Relaxed structures: HfTiN2

The amount of O in HfTiN2 was varied, by putting it in place of one N atom (site 4 of 6) in cells of 36 and 12 atoms. In each cell the atoms and the lattice relaxed.

O substituting for N (site 4 of 6) in HfTiN2 (P3m1), 5.56% O, relaxed in PBEsol (Quantum ESPRESSO):
{"group": "P31m", "cell": {"a": 5.36, "c": 15.047}, "sites": [["Hf", "1a", 0, 0, 0.3326], ["Hf", "1a", 0, 0, 0.8397], ["Hf", "2b", "1/3", "2/3", 0.3287], ["Hf", "2b", "1/3", "2/3", 0.8407], ["Hf", "3c", 0, 0.6581, 0.6649], ["N", "1a", 0, 0, 0.0848], ["N", "2b", "1/3", "2/3", 0.085], ["N", "2b", "1/3", "2/3", 0.5766], ["N", "3c", 0, 0.3314, 0.2433], ["N", "3c", 0, 0.3319, 0.7518], ["N", "3c", 0, 0.6675, 0.9268], ["N", "3c", 0, 0.6693, 0.4171], ["O", "1a", 0, 0, 0.5783], ["Ti", "3c", 0, 0.3341, 0.0085], ["Ti", "3c", 0, 0.3556, 0.494], ["Ti", "3c", 0, 0.6668, 0.1611]]}

O substituting for N (site 4 of 6) in HfTiN2 (P3m1), 16.7% O, relaxed in PBEsol (Quantum ESPRESSO):
12
Lattice="2.676 1.545 0 -2.676 1.545 0 0 0 15.1076" pbc="T T T"
Ti 0 0 0.146
N 0.892 1.545 1.287
Ti -0.892 1.545 2.418
N 0 0 3.671
Hf 0.892 1.545 4.992
N -0.892 1.545 6.295
Ti 0 0 7.384
O 0.892 1.545 8.708
Hf -0.892 1.545 10.109
N 0 0 11.384
Hf 0.892 1.545 12.692
N -0.892 1.545 14.006
